Relaxed structures: In3Ga2AlN6

In In3Ga2AlN6, one Ga atom in 6 (site 1 of 2) was replaced by Si, Ge or Hg. All runs used one cell of 36 atoms, in which the atoms and the lattice relaxed.

In3Ga2AlN6 (Cm), relaxed in r2SCAN+rVV10:
{"group": "Cm", "cell": {"a": 12.279, "b": 3.327, "c": 7.977, "beta": 105.06}, "sites": [["Al", "2a", 0.0597, 0.5, 0.1115], ["Ga", "2a", 0.2187, 0, 0.4331], ["Ga", "2a", 0.2766, 0, 0.0647], ["In", "2a", 0.1156, 0.5, 0.7248], ["In", "2a", 0.3873, 0.5, 0.7855], ["In", "2a", 0.4428, 0.5, 0.3764], ["N", "2a", 0.1036, 0, 0.5581], ["N", "2a", 0.1481, 0, 0.1796], ["N", "2a", 0.2639, 0.5, 0.9322], ["N", "2a", 0.3075, 0.5, 0.505], ["N", "2a", 0.4323, 0, 0.2086], ["N", "2a", 0.4941, 0, 0.8705]]}

Si substituting for Ga (site 1 of 2) in In3Ga2AlN6 (Cm), 1 in 6, relaxed in r2SCAN:
36
Lattice="-6.1248 4.9805 0.0064 6.1248 4.9805 -0.0064 2.081 0 -7.7474" pbc="T T T"
Si 5.338 3.32 -7.247
Ga -0.79 4.986 -7.223
Ga 5.334 6.635 -7.229
Al 2.605 1.644 -6.906
Al 2.605 4.997 -6.906
Al 2.55 8.301 -6.902
N 3.693 3.32 -6.421
N 3.506 6.653 -6.355
N -2.619 4.968 -6.348
N 0.672 8.301 -6.211
N 0.847 1.662 -6.148
N 0.847 4.978 -6.148
In 0.596 3.32 -4.831
In 6.717 4.993 -4.833
In 0.592 6.628 -4.827
Ga 3.897 3.32 -4.39
Ga -2.268 4.974 -4.381
Ga 3.857 6.647 -4.388
N -1.323 3.32 -3.842
N 4.797 4.989 -3.835
N -1.328 6.632 -3.828
N 2.214 3.32 -3.452
N -3.937 4.98 -3.414
N 2.187 6.641 -3.42
In 1.989 1.675 -2.136
In 1.989 4.966 -2.136
In 1.976 8.301 -2.127
In -0.943 3.32 -1.674
In 5.172 4.974 -1.667
In -0.953 6.647 -1.66
N 0.196 1.653 -1.004
N 0.196 4.988 -1.004
N 0.186 8.301 -0.997
N -2.755 3.32 -0.515
N 3.345 4.834 -0.437
N -2.78 6.787 -0.43

Si substituting for Ga (site 1 of 2) in In3Ga2AlN6 (Cm), 1 in 6, relaxed in PBEsol:
36
Lattice="-6.122 4.9768 0.0085 6.122 4.9768 -0.0085 2.0827 0 -7.7317" pbc="T T T"
Si 5.338 3.318 -7.234
Ga -0.789 4.982 -7.208
Ga 5.333 6.631 -7.217
Al 2.61 1.644 -6.89
Al 2.61 4.991 -6.89
Al 2.554 8.295 -6.885
N 3.694 3.318 -6.408
N -2.611 4.965 -6.333
N 3.511 6.648 -6.342
N 0.677 8.295 -6.195
N 0.847 1.661 -6.133
N 0.847 4.975 -6.133
In 0.596 3.318 -4.819
In 6.715 4.989 -4.823
In 0.593 6.623 -4.814
Ga 3.9 3.318 -4.38
Ga -2.261 4.97 -4.369
Ga 3.861 6.642 -4.378
N -1.318 3.318 -3.831
N 4.799 4.985 -3.826
N -1.323 6.627 -3.818
N 2.215 3.318 -3.445
N -3.933 4.976 -3.405
N 2.189 6.636 -3.414
In 1.984 1.674 -2.134
In 1.984 4.962 -2.134
In 1.971 8.295 -2.124
In -0.946 3.318 -1.671
In 5.167 4.97 -1.665
In -0.955 6.642 -1.657
N 0.193 1.652 -1.007
N 0.193 4.984 -1.007
N 0.183 8.295 -1
N -2.756 3.318 -0.516
N 3.342 4.835 -0.441
N -2.78 6.777 -0.433

Si substituting for Ga (site 1 of 2) in In3Ga2AlN6 (Cm), 1 in 6, relaxed in r2SCAN+rVV10:
36
Lattice="-6.111 4.9673 0.0076 6.111 4.9673 -0.0076 2.0779 0 -7.7315" pbc="T T T"
Si 5.327 3.312 -7.232
Ga -0.788 4.973 -7.208
Ga 5.323 6.618 -7.215
Al 2.602 1.64 -6.891
Al 2.602 4.983 -6.891
Al 2.546 8.279 -6.887
N 3.685 3.312 -6.408
N -2.611 4.955 -6.334
N 3.5 6.635 -6.342
N 0.674 8.279 -6.198
N 0.847 1.658 -6.136
N 0.847 4.965 -6.136
In 0.595 3.312 -4.821
In 6.703 4.98 -4.823
In 0.592 6.611 -4.816
Ga 3.89 3.312 -4.382
Ga -2.26 4.961 -4.372
Ga 3.851 6.63 -4.38
N -1.319 3.312 -3.834
N 4.788 4.976 -3.828
N -1.323 6.615 -3.82
N 2.211 3.312 -3.446
N -3.926 4.967 -3.406
N 2.185 6.624 -3.414
In 1.984 1.67 -2.132
In 1.984 4.953 -2.132
In 1.969 8.279 -2.122
In -0.943 3.312 -1.672
In 5.158 4.962 -1.666
In -0.953 6.628 -1.658
N 0.196 1.649 -1.002
N 0.196 4.974 -1.002
N 0.184 8.279 -0.995
N -2.75 3.312 -0.513
N 3.336 4.823 -0.436
N -2.775 6.768 -0.429

Ge substituting for Ga (site 1 of 2) in In3Ga2AlN6 (Cm), 1 in 6, relaxed in r2SCAN:
36
Lattice="-6.1538 5.0003 0.0046 6.1538 5.0003 -0.0046 2.0886 0 -7.7614" pbc="T T T"
Ge 5.362 3.334 -7.261
Ga -0.798 4.991 -7.238
Ga 5.356 6.676 -7.243
Al 2.587 1.642 -6.911
Al 2.587 5.025 -6.911
Al 2.586 8.334 -6.913
N 3.609 3.334 -6.397
N -2.628 4.992 -6.363
N 3.525 6.675 -6.368
N 0.759 8.334 -6.168
N 0.833 1.666 -6.149
N 0.833 5.001 -6.149
In 0.597 3.334 -4.837
In 6.753 5.017 -4.825
In 0.599 6.65 -4.821
Ga 3.895 3.334 -4.383
Ga -2.279 4.993 -4.392
Ga 3.875 6.674 -4.397
N 4.817 5.005 -3.851
N -1.331 3.334 -3.849
N -1.337 6.662 -3.847
N 2.212 3.334 -3.445
N -3.951 4.997 -3.42
N 2.203 6.671 -3.424
In 1.989 1.673 -2.147
In 1.989 4.994 -2.147
In 1.99 8.334 -2.128
In -0.946 3.334 -1.673
In 5.217 5.001 -1.686
In -0.937 6.667 -1.681
N 0.199 1.665 -1.004
N 0.199 5.002 -1.004
N 0.187 8.334 -1
N -2.767 3.334 -0.518
N 3.38 4.94 -0.493
N -2.774 6.727 -0.488

Ge substituting for Ga (site 1 of 2) in In3Ga2AlN6 (Cm), 1 in 6, relaxed in PBEsol:
36
Lattice="-6.1505 4.9963 0.0064 6.1505 4.9963 -0.0064 2.0897 0 -7.7468" pbc="T T T"
Ge 5.361 3.331 -7.25
Ga -0.796 4.987 -7.224
Ga 5.354 6.671 -7.231
Al 2.591 1.642 -6.896
Al 2.591 5.02 -6.896
Al 2.59 8.327 -6.898
N 3.609 3.331 -6.384
N 3.53 6.669 -6.355
N -2.62 4.989 -6.349
N 0.763 8.327 -6.151
N 0.832 1.664 -6.135
N 0.832 4.997 -6.135
In 0.597 3.331 -4.825
In 6.75 5.013 -4.815
In 0.6 6.645 -4.809
Ga 3.898 3.331 -4.374
Ga -2.273 4.989 -4.381
Ga 3.878 6.669 -4.387
N -1.326 3.331 -3.839
N 4.818 5.001 -3.843
N -1.332 6.657 -3.837
N 2.212 3.331 -3.439
N -3.947 4.993 -3.411
N 2.204 6.665 -3.418
In 1.984 1.672 -2.146
In 1.984 4.99 -2.146
In 1.985 8.327 -2.126
In -0.949 3.331 -1.67
In 5.212 4.997 -1.685
In -0.939 6.661 -1.678
N 0.196 1.664 -1.008
N 0.196 4.998 -1.008
N 0.184 8.327 -1.003
N -2.767 3.331 -0.519
N 3.377 4.941 -0.498
N -2.773 6.717 -0.492

Ge substituting for Ga (site 1 of 2) in In3Ga2AlN6 (Cm), 1 in 6, relaxed in r2SCAN+rVV10:
36
Lattice="-6.1397 4.987 0.0057 6.1397 4.987 -0.0057 2.0852 0 -7.745" pbc="T T T"
Ge 5.351 3.325 -7.246
Ga -0.795 4.978 -7.222
Ga 5.345 6.658 -7.228
Al 2.584 1.639 -6.896
Al 2.584 5.011 -6.896
Al 2.582 8.312 -6.898
N 3.602 3.325 -6.383
N 3.52 6.657 -6.354
N -2.62 4.979 -6.349
N 0.76 8.312 -6.154
N 0.833 1.661 -6.137
N 0.833 4.988 -6.137
In 0.596 3.325 -4.826
In 6.738 5.004 -4.815
In 0.599 6.633 -4.809
Ga 3.888 3.325 -4.376
Ga -2.272 4.98 -4.383
Ga 3.868 6.656 -4.389
N -1.327 3.325 -3.84
N 4.807 4.992 -3.844
N -1.333 6.644 -3.838
N 2.208 3.325 -3.439
N -3.94 4.983 -3.412
N 2.2 6.653 -3.418
In 1.984 1.668 -2.143
In 1.984 4.981 -2.143
In 1.984 8.312 -2.124
In -0.946 3.325 -1.671
In 5.203 4.988 -1.685
In -0.937 6.648 -1.679
N 0.199 1.66 -1.002
N 0.199 4.989 -1.002
N 0.185 8.312 -0.997
N -2.761 3.325 -0.516
N 3.372 4.928 -0.492
N -2.768 6.708 -0.486

Hg substituting for Ga (site 1 of 2) in In3Ga2AlN6 (Cm), 1 in 6, spin-polarized, relaxed in r2SCAN:
36
Lattice="-6.24 5.0606 0.0078 6.24 5.0606 -0.0078 2.1216 0 -7.7001" pbc="T T T"
Hg 5.356 3.374 -7.167
Ga -0.804 5.026 -7.198
Ga 5.436 6.782 -7.205
Al 2.728 8.434 -6.854
Al 2.567 1.676 -6.823
Al 2.567 5.072 -6.823
N -2.63 5.076 -6.326
N 3.61 6.732 -6.333
N 3.309 3.374 -6.228
N 0.796 1.675 -6.067
N 0.796 5.072 -6.067
N 1.058 8.434 -5.997
In 0.621 3.374 -4.791
In 6.835 5.059 -4.807
In 0.595 6.749 -4.8
Ga -2.306 5.063 -4.366
Ga 3.934 6.745 -4.374
Ga 3.885 3.374 -4.34
N -1.354 3.374 -3.812
N 4.882 5.046 -3.841
N -1.358 6.762 -3.833
N 2.213 3.374 -3.354
N -4.006 5.06 -3.41
N 2.234 6.748 -3.418
In 2.013 1.672 -2.115
In 2.013 5.076 -2.115
In 2.058 8.434 -2.135
In 5.335 5.064 -1.676
In -0.905 6.744 -1.668
In -0.945 3.374 -1.632
N 0.209 1.695 -0.996
N 0.209 5.053 -0.996
N 0.227 8.434 -1.016
N 3.501 5.272 -0.648
N -2.739 6.536 -0.641
N -2.794 3.374 -0.518

Hg substituting for Ga (site 1 of 2) in In3Ga2AlN6 (Cm), 1 in 6, spin-polarized, relaxed in PBEsol (doubtful):
36
Lattice="-6.2305 5.0545 0.0117 6.2305 5.0545 -0.0117 2.1233 0 -7.6841" pbc="T T T"
Ga -0.802 5.022 -7.184
Ga 5.429 6.771 -7.195
Hg 5.365 3.37 -7.149
Al 2.575 1.673 -6.809
Al 2.575 5.066 -6.809
Al 2.725 8.424 -6.835
N -2.619 5.071 -6.309
N 3.611 6.723 -6.321
N 3.323 3.37 -6.22
N 0.799 1.673 -6.054
N 0.799 5.066 -6.054
N 1.049 8.424 -5.982
In 0.621 3.37 -4.779
In 6.827 5.05 -4.8
In 0.597 6.744 -4.788
Ga -2.295 5.057 -4.352
Ga 3.935 6.737 -4.364
Ga 3.891 3.37 -4.334
N -1.345 3.37 -3.803
N 4.881 5.041 -3.833
N -1.349 6.753 -3.822
N 2.215 3.37 -3.351
N -3.996 5.056 -3.396
N 2.235 6.738 -3.408
In 2.007 1.673 -2.112
In 2.007 5.066 -2.112
In 2.047 8.424 -2.133
In 5.32 5.059 -1.675
In -0.911 6.735 -1.663
In -0.947 3.37 -1.63
N 0.205 1.693 -1
N 0.205 5.046 -1
N 0.221 8.424 -1.02
N 3.489 5.254 -0.646
N -2.742 6.54 -0.635
N -2.792 3.37 -0.518

Hg substituting for Ga (site 1 of 2) in In3Ga2AlN6 (Cm), 1 in 6, spin-polarized, relaxed in r2SCAN+rVV10:
36
Lattice="-6.2259 5.0459 0.0093 6.2259 5.0459 -0.0093 2.1187 0 -7.6828" pbc="T T T"
Ga -0.801 5.012 -7.179
Ga 5.425 6.761 -7.188
Hg 5.344 3.364 -7.147
Al 2.564 1.67 -6.807
Al 2.564 5.058 -6.807
Al 2.725 8.41 -6.84
N -2.622 5.062 -6.31
N 3.604 6.712 -6.32
N 3.303 3.364 -6.214
N 0.796 1.67 -6.054
N 0.796 5.058 -6.054
N 1.057 8.41 -5.987
In 0.62 3.364 -4.778
In 6.819 5.043 -4.797
In 0.594 6.731 -4.788
Ga -2.299 5.048 -4.355
Ga 3.927 6.725 -4.365
Ga 3.878 3.364 -4.331
N -1.35 3.364 -3.802
N 4.872 5.031 -3.834
N -1.354 6.743 -3.824
N -3.995 5.046 -3.402
N 2.23 6.727 -3.412
N 2.21 3.364 -3.347
In 2.008 1.667 -2.11
In 2.008 5.061 -2.11
In 2.054 8.41 -2.132
In 5.322 5.049 -1.675
In -0.904 6.725 -1.666
In -0.944 3.364 -1.628
N 0.208 1.69 -0.994
N 0.208 5.038 -0.994
N 0.228 8.41 -1.016
N 3.493 5.255 -0.647
N -2.733 6.519 -0.638
N -2.788 3.364 -0.515
